Tetragonal Cs5AuI4 from first principles

Cs5AuI4 was modelled from Cs5AuBr4 (I4/mmm) by replacing Br by I.

Structure relaxed by r2SCAN in our DFT code. Also run on that structure: TASK (VASP). Relaxed separately: PBEsol (our DFT code) and the machine-learned potential PET-OMat-S.

Computing times, on virtual CPUs of a shared AMD EPYC server
Method | k-points | One run
r2SCAN (our DFT code) | 5×5×5 | 62 s on 2 CPUs
PBEsol (our DFT code) | 5×5×5 | 59 s on 1 CPU
TASK (VASP) | 5×5×5 | not given
r2SCAN+D3(BJ)-ATM (our DFT code) | 5×5×5 | 50 s on 1 CPU
HISS (our DFT code) | 3×3×3 | 37 s on 4 CPUs
HSE06 (our DFT code) | 3×3×3 | 30 s on 4 CPUs
PET-OMat-S | n/a | under 1 s on 1 CPU
One run is the wall time to compute the 10-atom cell from scratch, at fixed geometry with those k-points, plus any analysis of its bands, orbitals and charges, which differs between methods.

Spin-orbit coupling is left out of the properties listed below, though the crystal holds I. The formation energy's elemental references include the I2 molecule. TASK is a meta-GGA for band gaps, whose exchange depends strongly on the kinetic energy density, with LDA correlation.

Property | r2SCAN | PBEsol | PET-OMat-S | TASK
Band gap (eV) | 3.22 | 2.87 | n/a | 4.99
Formation energy (eV/atom) | −1.574 | −1.381 | −1.403 | n/a
Volume per atom (Å³) | 57.24 | 53.98 | 59.20 | n/a
Bulk modulus (GPa) | n/a | 10 | 8 | n/a
Harmonic-mean electron mass (m_e) | 0.595 | 0.561 | n/a | 0.650
Harmonic-mean hole mass (m_e) | 1.51 | 1.25 | n/a | 2.10
Long-wavelength refractive index | 1.66 | 1.74 | n/a | n/a
Shear modulus (GPa) | n/a | 4 | 4 | n/a
Debye temperature from elasticity (K) | n/a | 90 | 86 | n/a

In r2SCAN the gap is direct; the valence edge is mainly Au s.

At 0 K, r2SCAN finds a vibration that is very soft or unstable.

The crystal is tetragonal (I4/mmm). Its primitive cell in fractional coordinates:
a, b, c = 5.456, 5.456, 19.61 Å; α, β, γ = 98°, 82°, 90°
I 0.0992 0.9008 0.8015
I 0.9008 0.0992 0.1985
I 0.3015 0.6985 0.3969
I 0.6985 0.3015 0.6031
Cs 0 0 0
Cs 0.2 0.8 0.6
Cs 0.8 0.2 0.4
Cs 0.4036 0.5964 0.1928
Cs 0.5964 0.4036 0.8072
Au 0.5 0.5 0